Relaxed structures: Ag2CdSnSSe3

The Cd and Sn atoms of Ag2CdSnSSe3 were arranged in different patterns on the sites that they share. All patterns used one cell of 16 atoms with 4 of these sites, and the atoms and the lattice relaxed.

Ag2CdSnSSe3 (Cm), relaxed in PBEsol (VASP):
{"group": "Cm", "cell": {"a": 8.307, "b": 8.414, "c": 7.295, "beta": 124.4}, "sites": [["Ag", "4b", 0.0013, 0.2349, 0.9987], ["Cd", "2a", 0.0098, 0.5, 0.5184], ["S", "2a", 0.3834, 0.5, 0.7539], ["Se", "2a", 0.3762, 0, 0.7747], ["Se", "4b", 0.3796, 0.2553, 0.2587], ["Sn", "2a", 0.0015, 0, 0.5128]]}

Ag2CdSnSSe3 (Amm2), relaxed in PBEsol (VASP):
{"group": "Amm2", "cell": {"a": 8.456, "b": 8.37, "c": 11.948}, "sites": [["Ag", "4d", 0, 0.2335, 0.9968], ["Ag", "4e", 0.5, 0.2394, 0.5008], ["Cd", "4c", 0.2452, 0, 0.2285], ["S", "2a", 0, 0, 0.1183], ["S", "2b", 0.5, 0, 0.6264], ["Se", "2a", 0, 0, 0.6168], ["Se", "2b", 0.5, 0, 0.1124], ["Se", "8f", 0.2508, 0.2464, 0.3721], ["Sn", "4c", 0.2538, 0, 0.7526]]}

Ag2CdSnSSe3 (Aem2), relaxed in PBEsol (VASP):
{"group": "Aem2", "cell": {"a": 8.323, "b": 8.503, "c": 11.954}, "sites": [["Ag", "8d", 0.251, 0.014, 0.7514], ["Cd", "4c", 0.4958, 0.25, 0.0027], ["S", "4c", 0.2451, 0.25, 0.8703], ["Se", "4a", 0, 0, 0.1154], ["Se", "4b", 0.5, 0, 0.1255], ["Se", "4c", 0.2476, 0.25, 0.3607], ["Sn", "4c", 0.0027, 0.25, 0.9826]]}
